Relaxed structures: Cs7Fe4F15

In Cs7Fe4F15, one Fe atom in 8 (site 1 of 2) was replaced by Al or Ga. All runs used one cell of 52 atoms, in which the atoms and the lattice relaxed.

Cs7Fe4F15 (P21/c), spin-polarized, relaxed in r2SCAN:
{"group": "P2_1/c", "cell": {"a": 7.856, "b": 11.068, "c": 11.695, "beta": 91.96}, "sites": [["Cs", "2a", 0, 0, 0], ["Cs", "4e", 0.154, 0.6539, 0.8063], ["Cs", "4e", 0.329, 0.5033, 0.1653], ["Cs", "4e", 0.4955, 0.6814, 0.5286], ["F", "2c", 0, 0, 0.5], ["F", "4e", 0.0161, 0.0987, 0.252], ["F", "4e", 0.1417, 0.7377, 0.0601], ["F", "4e", 0.1757, 0.2366, 0.5796], ["F", "4e", 0.183, 0.1865, 0.8287], ["F", "4e", 0.3143, 0.091, 0.3971], ["F", "4e", 0.3302, 0.0239, 0.146], ["F", "4e", 0.4959, 0.2498, 0.2223], ["Fe", "4e", 0.0804, 0.162, 0.4243], ["Fe", "4e", 0.2626, 0.1721, 0.2263]]}

Cs7Fe4F15 (P21/c), spin-polarized, relaxed in PBEsol:
{"group": "P2_1/c", "cell": {"a": 7.849, "b": 10.995, "c": 11.31, "beta": 91.1}, "sites": [["Cs", "2a", 0, 0, 0], ["Cs", "4e", 0.1614, 0.6541, 0.8045], ["Cs", "4e", 0.3275, 0.501, 0.1637], ["Cs", "4e", 0.4969, 0.6799, 0.5276], ["F", "2c", 0, 0, 0.5], ["F", "4e", 0.0091, 0.0987, 0.2533], ["F", "4e", 0.1465, 0.7358, 0.0577], ["F", "4e", 0.169, 0.2382, 0.5825], ["F", "4e", 0.1724, 0.1789, 0.836], ["F", "4e", 0.322, 0.0866, 0.4028], ["F", "4e", 0.3301, 0.0246, 0.1464], ["F", "4e", 0.4859, 0.2458, 0.2247], ["Fe", "4e", 0.0832, 0.1632, 0.424], ["Fe", "4e", 0.2533, 0.1716, 0.2354]]}

Al substituting for Fe (site 1 of 2) in Cs7Fe4F15 (P21/c), 1 in 8, spin-polarized, relaxed in r2SCAN:
52
Lattice="7.8879 -0.0273 0.0264 -0.0381 11.0208 -0.0102 -0.4052 -0.0101 11.5979" pbc="T T T"
Cs 3.9 9.046 0.356
F 1.102 8.15 0.733
Fe 7.236 7.259 0.848
F 1.421 2.729 1.161
F 5.368 6.499 1.153
F 2.488 0.434 1.814
Cs 2.505 5.573 1.845
F 6.382 8.929 2.01
Cs 6.527 3.809 2.214
F 3.58 2.624 2.619
Al 1.94 1.906 2.668
F 7.664 6.541 2.847
F 0.242 1.197 2.91
Fe 5.687 7.375 3.167
F 3.821 8.265 3.256
Cs 1.066 9.289 3.602
F 1.321 3.341 3.684
Cs 5.114 10.979 3.943
F 5.067 5.757 4.073
F 2.298 1.119 4.331
F 6.32 8.386 4.898
Fe 0.361 1.821 5.038
F 6.439 2.548 5.013
Cs 3.747 3.544 5.553
Cs -0.198 5.526 5.801
F -0.24 11.006 5.851
Cs 3.669 7.505 6.175
F 0.899 8.373 6.508
F 1.141 2.567 6.733
Fe 6.969 9.192 6.707
F 5.087 10.072 6.917
F 2.337 5.243 7.498
F 6.233 7.47 7.709
Cs 2.298 10.964 7.797
Cs 6.341 1.662 8.109
F 3.587 2.793 8.414
Fe 1.704 3.609 8.545
F -0.277 4.391 8.621
F 7.457 9.875 8.672
Fe 5.511 9.112 8.895
F 3.66 8.327 9.049
Cs 0.901 7.152 9.339
F 1.072 1.909 9.689
Cs 4.954 5.48 9.651
F 4.846 10.74 9.94
F 2.186 4.509 10.521
Fe 0.287 3.69 10.619
F 6.157 8.106 10.676
F 6.399 2.819 10.996
Cs 3.605 1.991 11.223
Cs 7.422 10.947 11.548
F -0.412 5.475 11.578

Al substituting for Fe (site 1 of 2) in Cs7Fe4F15 (P21/c), 1 in 8, spin-polarized, relaxed in PBEsol:
52
Lattice="7.8306 0.0048 0.1005 0.0068 10.9829 -0.0291 -0.2926 -0.0314 11.3543" pbc="T T T"
F 0.01 5.47 -0.009
Cs 3.93 9.009 0.343
F 1.134 8.112 0.687
Fe 7.121 7.287 0.978
F 1.431 2.751 1.112
F 5.236 6.366 1.098
F 2.506 0.431 1.743
Cs 2.511 5.583 1.829
F 6.487 9.1 1.984
Cs 6.503 3.835 2.247
Al 1.952 1.898 2.613
F 3.598 2.618 2.579
F 0.254 1.174 2.837
F 7.728 6.562 2.908
Fe 5.789 7.368 2.996
F 3.957 8.222 3.133
Cs 1.169 9.241 3.485
F 1.328 3.318 3.649
Cs 5.21 10.93 3.909
F 5.12 5.743 4.009
F 2.309 1.092 4.282
F 6.391 8.361 4.839
Fe 0.385 1.783 4.96
F 6.448 2.595 5.057
Cs 3.751 3.552 5.439
Cs 7.672 5.551 5.763
F 7.678 10.949 5.82
Cs 3.771 7.462 6.022
F 0.993 8.341 6.331
F 1.149 2.563 6.672
Fe 6.983 9.166 6.658
F 5.086 10.084 6.786
F 2.349 5.209 7.375
F 6.329 7.394 7.649
Cs 2.369 10.917 7.608
Cs 6.361 1.674 8.011
F 3.61 2.801 8.263
Fe 1.736 3.602 8.409
F 7.588 4.381 8.569
F 7.577 9.835 8.58
Fe 5.626 9.077 8.695
F 3.786 8.283 8.817
Cs 1.018 7.132 9.17
F 1.18 1.912 9.563
Cs 5.023 5.48 9.552
F 4.997 10.695 9.713
Fe 0.411 3.701 10.403
F 2.315 4.455 10.365
F 6.22 8.094 10.517
F 6.482 2.828 10.803
Cs 3.733 1.967 11.012
Cs 7.54 10.882 11.376

Ga substituting for Fe (site 1 of 2) in Cs7Fe4F15 (P21/c), 1 in 8, spin-polarized, relaxed in r2SCAN:
52
Lattice="7.8967 -0.0335 0.0261 -0.0469 11.0403 -0.0112 -0.4059 -0.011 11.6112" pbc="T T T"
Cs 3.908 9.044 0.343
F 1.096 8.161 0.726
Fe 7.238 7.266 0.845
F 1.393 2.768 1.1
F 5.372 6.504 1.152
F 2.519 0.363 1.778
Cs 2.501 5.595 1.842
F 6.386 8.934 2.014
Cs 6.534 3.819 2.222
F 3.658 2.652 2.62
Ga 1.942 1.901 2.675
F 7.664 6.552 2.846
F 0.171 1.162 2.94
Fe 5.686 7.382 3.169
F 3.82 8.267 3.252
Cs 1.061 9.287 3.609
F 1.296 3.394 3.74
Cs 5.126 10.986 3.956
F 5.066 5.763 4.073
F 2.306 1.081 4.415
F 6.318 8.39 4.904
F 6.443 2.572 5.041
Fe 0.346 1.82 5.073
Cs 3.751 3.555 5.57
Cs -0.207 5.544 5.807
F -0.245 11.014 5.853
Cs 3.667 7.516 6.181
F 0.893 8.385 6.514
Fe 6.967 9.198 6.718
F 1.138 2.584 6.756
F 5.083 10.086 6.919
F 2.334 5.256 7.512
F 6.235 7.474 7.719
Cs 2.29 10.982 7.791
Cs 6.348 1.658 8.114
F 3.588 2.8 8.423
Fe 1.704 3.618 8.549
F -0.273 4.404 8.635
F 7.462 9.888 8.678
Fe 5.512 9.124 8.894
F 3.659 8.336 9.051
Cs 0.895 7.171 9.343
F 1.072 1.922 9.693
Cs 4.957 5.492 9.662
F 4.847 10.753 9.943
F 2.178 4.512 10.518
Fe 0.276 3.699 10.627
F 6.16 8.115 10.684
F 6.4 2.823 11
Cs 3.613 1.989 11.219
Cs 7.413 10.946 11.549
F -0.419 5.487 11.584

Ga substituting for Fe (site 1 of 2) in Cs7Fe4F15 (P21/c), 1 in 8, spin-polarized, relaxed in PBEsol:
52
Lattice="7.8357 0.0036 0.1025 0.0051 11.0053 -0.0355 -0.2899 -0.0382 11.3714" pbc="T T T"
Cs 3.939 9.011 0.325
F 1.134 8.127 0.681
Fe 7.13 7.3 0.969
F 1.407 2.799 1.058
F 5.247 6.385 1.104
F 2.541 0.36 1.71
Cs 2.511 5.607 1.828
F 6.493 9.102 1.978
Cs 6.512 3.849 2.248
Ga 1.961 1.893 2.621
F 3.684 2.643 2.585
F 0.188 1.139 2.866
F 7.726 6.58 2.902
Fe 5.788 7.378 3.005
F 3.959 8.225 3.13
Cs 1.166 9.247 3.491
F 1.308 3.371 3.714
Cs 5.222 10.939 3.913
F 5.123 5.753 4.017
F 2.317 1.057 4.373
F 6.386 8.365 4.839
Fe 0.376 1.78 4.994
F 6.452 2.6 5.066
Cs 3.763 3.562 5.465
Cs 7.676 5.557 5.775
F 7.684 10.958 5.816
Cs 3.77 7.476 6.032
F 0.982 8.345 6.342
F 1.153 2.572 6.687
Fe 6.978 9.172 6.666
F 5.093 10.112 6.794
F 2.355 5.22 7.387
Cs 2.369 10.937 7.606
F 6.332 7.392 7.659
Cs 6.371 1.671 8.023
F 3.614 2.812 8.278
Fe 1.737 3.61 8.423
F 7.591 4.391 8.573
F 7.577 9.86 8.583
Fe 5.634 9.086 8.694
F 3.793 8.293 8.82
Cs 1.019 7.145 9.173
F 1.178 1.913 9.572
Cs 5.029 5.481 9.556
F 5.002 10.708 9.72
Fe 0.413 3.714 10.403
F 2.317 4.469 10.375
F 6.232 8.097 10.527
F 6.485 2.841 10.803
Cs 3.741 1.968 11.009
F -0.28 5.455 11.352
Cs 7.536 10.89 11.373
